Ge2Nb3C3Sn2 (R3m)

This crystal was built from Ge2Si3C3Sn2 (R3m; itself made from SiC by substitution) by replacing Si by Nb.

How was it computed?
The geometry is from LDA (420 eV cutoff) under symmetry constraints.

Computing times, on virtual CPUs of a shared Intel Xeon (Granite Rapids) server
Method | k-points | One run
LDA | 11×11×11 | 1.8 min on 4 CPUs
r2SCAN | 11×11×11 | 6.6 min on 1 CPU
One run is the wall time to compute the 10-atom cell from scratch, at fixed geometry with those k-points, plus any analysis of its bands, orbitals and charges, which differs between methods.

A machine-learned potential finds that this structure, once disturbed, distorts and gains at least 76 meV per atom. The density of states is a broadened average over interpolated bands, and can be 20% or more from the value at the Fermi level itself. The formation energy's elemental references include diamond-cubic C.

Where are the atoms?
data_Ge2Nb3C3Sn2
_symmetry_space_group_name_H-M 'R3m'
_symmetry_Int_Tables_number 160
_cell_length_a 3.313
_cell_length_b 3.313
_cell_length_c 54.258
_cell_angle_alpha 90
_cell_angle_beta 90
_cell_angle_gamma 120
loop_
_atom_site_label
_atom_site_fract_x
_atom_site_fract_y
_atom_site_fract_z
C1 0 0 0.3859
C2 0 0 0.6119
C3 0 0 0.996
Nb1 0 0 0.0682
Nb2 0 0 0.5745
Nb3 0 0 0.9574
Ge1 0 0 0.1153
Ge2 0 0 0.8731
Sn1 0 0 0.3451
Sn2 0 0 0.8227

What is known of its stability?
In LDA it is unstable against its elements.

What does the calculation predict?
Method | Formation energy (eV/atom) | Volume per atom (Å³) | Density of states at E_F (states/eV per atom)
LDA | 0.439 | 17.19 | 0.69

It has no band gap in LDA. The machine-learned potential SevenNet-0 has no result, as it relaxes the crystal to another structure.